Orthorhombic Hf3Zr3Al2N2 from first principles

The starting structure is that of Hf3AlN (Cmcm), with half of the Hf replaced by Zr in one ordered arrangement.

VASP relaxed the cell in PBEsol, with PBE PAW potentials (N, Al, Zr_sv, Hf_pv), a 520 eV cutoff, Gaussian smearing of 0.1 eV. A copy was also relaxed with the machine-learned potential PET-OMAD-S.

Computing times, on virtual CPUs of a shared server
Method | k-points | One run
PBEsol (VASP) | 4×10×10 | 2.7 min on 6 CPUs
PET-OMAD-S | n/a | under 1 s on 1 CPU
One run is the wall time to compute the 10-atom cell from scratch, at fixed geometry with those k-points, plus any analysis of its bands, orbitals and charges, which differs between methods.

The density of states is a broadened average over interpolated bands, and can be 20% or more from the value at the Fermi level itself. The k-mesh alone can make changes of about 3% in the density of states, so its trend here is hardly resolved.

The crystal is orthorhombic, Amm2 (No. 38), with a = 8.879 Å, b = 3.311 Å, c = 11.368 Å. Its sites are N 4c (0.251, 0, 0.0028); Al 2b (1/2, 0, 0.7460), 2a (0, 0, 0.2507); Zr 4c (0.293, 0, 0.3721), 2a (0, 0, 0.9575); Hf 4c (0.210, 0, 0.6265), 2b (1/2, 0, 0.0431).

At 0 K, PET-OMAD-S finds no imaginary vibration in a supercell of 80 atoms.

Method | Formation energy (eV/atom) | Bulk modulus (GPa) | Density of states within 0.4 eV of E_F (states/eV per atom)
PBEsol | −1.073 | n/a | 0.55
PET-OMAD-S | −1.065 | 132 | n/a